Relaxed structures: CaPdBi

Films of CaPdBi with (110) faces were cut to different thicknesses. Each has the bulk's composition, and bare surfaces. The in-plane lattice was held at the bulk's, and all atoms relaxed.

CaPdBi (F-43m), relaxed in PBEsol (VASP):
{"group": "F-43m", "cell": {"a": 6.695}, "sites": [["Bi", "4b", 0, 0, 0.5], ["Ca", "4a", 0, 0, 0], ["Pd", "4c", 0.25, 0.25, 0.25]]}

The (110) surface of CaPdBi (F-43m), 4.7 Å film, relaxed in r2SCAN (VASP):
6
Lattice="6.7616 0 0 0 4.7812 0 0 0 15.3671" pbc="T T F"
Ca 3.377 2.391 6.382
Bi 6.671 2.391 6.592
Pd 5.165 0 6.78
Pd 1.785 2.391 8.587
Bi 3.29 0 8.775
Ca 6.758 0 8.985

The (110) surface of CaPdBi (F-43m), 4.7 Å film, relaxed in PBEsol (VASP):
6
Lattice="6.6955 0 0 0 4.7344 0 0 0 15.3671" pbc="T T F"
Ca 3.341 2.367 6.378
Bi 6.601 2.367 6.608
Pd 5.123 0 6.785
Pd 1.775 2.367 8.582
Bi 3.253 0 8.759
Ca 6.689 0 8.989

The (110) surface of CaPdBi (F-43m), 4.7 Å film, relaxed in optB88-vdW (SIESTA):
6
Lattice="6.808 0 0 0 4.814 0 0 0 15.3671" pbc="T T F"
Ca 3.402 2.407 6.471
Bi 6.758 2.407 6.48
Pd 5.158 0 6.733
Pd 1.754 2.407 8.634
Bi 3.354 0 8.887
Ca 6.806 0 8.896

The (110) surface of CaPdBi (F-43m), 7.1 Å film, relaxed in r2SCAN (VASP):
9
Lattice="6.7616 0 0 0 4.7812 0 0 0 17.7341" pbc="T T F"
Ca 3.33 2.391 6.492
Bi 6.652 2.391 6.452
Pd 5.19 0 6.649
Ca 0.057 0 8.867
Bi 3.393 0 8.867
Pd 1.703 2.391 8.867
Pd 5.19 0 11.085
Ca 3.33 2.391 11.243
Bi 6.652 2.391 11.282

The (110) surface of CaPdBi (F-43m), 7.1 Å film, relaxed in PBEsol (VASP):
9
Lattice="6.6955 0 0 0 4.7344 0 0 0 17.7341" pbc="T T F"
Ca 3.293 2.367 6.487
Bi 6.584 2.367 6.504
Pd 5.134 0 6.658
Ca 0.058 0 8.867
Bi 3.371 0 8.867
Pd 1.698 2.367 8.867
Pd 5.134 0 11.077
Ca 3.293 2.367 11.247
Bi 6.584 2.367 11.23

The (110) surface of CaPdBi (F-43m), 7.1 Å film, relaxed in optB88-vdW (SIESTA):
9
Lattice="6.808 0 0 0 4.814 0 0 0 17.7341" pbc="T T F"
Bi 6.757 2.407 6.41
Ca 3.39 2.407 6.518
Pd 5.201 0 6.598
Bi 3.375 0 8.867
Ca 6.801 0 8.867
Pd 1.677 2.407 8.867
Pd 5.201 0 11.136
Ca 3.39 2.407 11.216
Bi 6.757 2.407 11.325

The (110) surface of CaPdBi (F-43m), 9.5 Å film, relaxed in r2SCAN (VASP):
12
Lattice="6.7616 0 0 0 4.7812 0 0 0 20.1012" pbc="T T F"
Ca 3.341 2.391 6.46
Bi 6.63 2.391 6.489
Pd 5.22 0 6.679
Pd 1.652 2.391 8.742
Bi 3.41 0 8.812
Ca 0.032 0 8.97
Ca 3.413 2.391 11.131
Bi 0.029 2.391 11.29
Pd 5.033 0 11.359
Pd 1.839 2.391 13.423
Bi 3.25 0 13.612
Ca 6.721 0 13.641

The (110) surface of CaPdBi (F-43m), 9.5 Å film, relaxed in PBEsol (VASP):
12
Lattice="6.6955 0 0 0 4.7344 0 0 0 20.1012" pbc="T T F"
Ca 3.306 2.367 6.477
Bi 6.563 2.367 6.543
Pd 5.156 0 6.701
Bi 3.375 0 8.835
Pd 1.653 2.367 8.76
Ca 0.034 0 8.968
Ca 3.382 2.367 11.133
Pd 5.001 0 11.342
Bi 0.027 2.367 11.266
Pd 1.808 2.367 13.4
Bi 3.215 0 13.558
Ca 6.653 0 13.624

The (110) surface of CaPdBi (F-43m), 11.8 Å film, relaxed in r2SCAN (VASP):
15
Lattice="6.7616 0 0 0 4.7812 0 0 0 22.4682" pbc="T T F"
Ca 3.334 2.391 6.454
Bi 6.637 2.391 6.473
Pd 5.214 0 6.656
Bi 3.412 0 8.821
Pd 1.679 2.391 8.778
Ca 0.045 0 8.924
Pd 5.021 0 11.234
Bi 0.004 2.391 11.234
Ca 3.356 2.391 11.234
Ca 0.045 0 13.545
Bi 3.412 0 13.647
Pd 1.679 2.391 13.691
Pd 5.214 0 15.812
Ca 3.334 2.391 16.014
Bi 6.637 2.391 15.995

The (110) surface of CaPdBi (F-43m), 11.8 Å film, relaxed in PBEsol (VASP):
15
Lattice="6.6955 0 0 0 4.7344 0 0 0 22.4682" pbc="T T F"
Ca 3.299 2.367 6.477
Bi 6.571 2.367 6.535
Pd 5.153 0 6.689
Bi 3.376 0 8.846
Pd 1.675 2.367 8.798
Ca 0.045 0 8.94
Pd 4.983 0 11.234
Bi 0 2.367 11.234
Ca 3.322 2.367 11.234
Ca 0.045 0 13.529
Bi 3.376 0 13.622
Pd 1.675 2.367 13.671
Pd 5.153 0 15.779
Bi 6.571 2.367 15.933
Ca 3.299 2.367 15.992

The (110) surface of CaPdBi (F-43m), 11.8 Å film, relaxed in optB88-vdW (SIESTA):
15
Lattice="6.808 0 0 0 4.814 0 0 0 22.4682" pbc="T T F"
Bi 6.754 2.407 6.38
Ca 3.401 2.407 6.482
Pd 5.218 0 6.596
Bi 3.399 0 8.831
Pd 1.674 2.407 8.773
Ca 0.006 0 8.87
Pd 5.072 0 11.234
Bi 0.002 2.407 11.234
Ca 3.382 2.407 11.234
Ca 0.006 0 13.598
Bi 3.399 0 13.637
Pd 1.674 2.407 13.696
Pd 5.218 0 15.872
Ca 3.401 2.407 15.986
Bi 6.754 2.407 16.089
